Relaxed structures: PtNi3Si4

In PtNi3Si4, every Pt atom was replaced by Co, Ge, Pd or Ir. Each began in the structure of PtNi3Si4, and the atoms and the lattice relaxed within its symmetry.

PtNi3Si4 (R3), relaxed in PBE (VASP):
{"group": "R3", "cell": {"a": 6.561, "c": 8.001}, "sites": [["Ni", "9b", 0.0406, 0.7688, 0.6131], ["Pt", "3a", 0, 0, 0.149], ["Si", "3a", 0, 0, 0.8301], ["Si", "9b", 0.0954, 0.4035, 0.0606]]}

CoNi3Si4 (R3), relaxed in PBE (VASP):
{"group": "R3", "cell": {"a": 6.362, "c": 7.727}, "sites": [["Co", "3a", 0, 0, 0.149], ["Ni", "9b", 0.0322, 0.7683, 0.6175], ["Si", "3a", 0, 0, 0.8488], ["Si", "9b", 0.1032, 0.3962, 0.0499]]}

IrNi3Si4 (R3), relaxed in PBE (VASP):
{"group": "R3", "cell": {"a": 6.497, "c": 7.93}, "sites": [["Ir", "3a", 0, 0, 0.1479], ["Ni", "9b", 0.0379, 0.7723, 0.6142], ["Si", "3a", 0, 0, 0.8356], ["Si", "9b", 0.0981, 0.4019, 0.0579]]}

CoNi3Si4 (R3), held on the lattice of PtNi3Si4, relaxed in PBE (VASP):
{"group": "R3", "cell": {"a": 6.561, "c": 8.001}, "sites": [["Co", "3a", 0, 0, 0.1437], ["Ni", "9b", 0.0257, 0.7658, 0.6192], ["Si", "3a", 0, 0, 0.8478], ["Si", "9b", 0.1046, 0.3953, 0.0503]]}
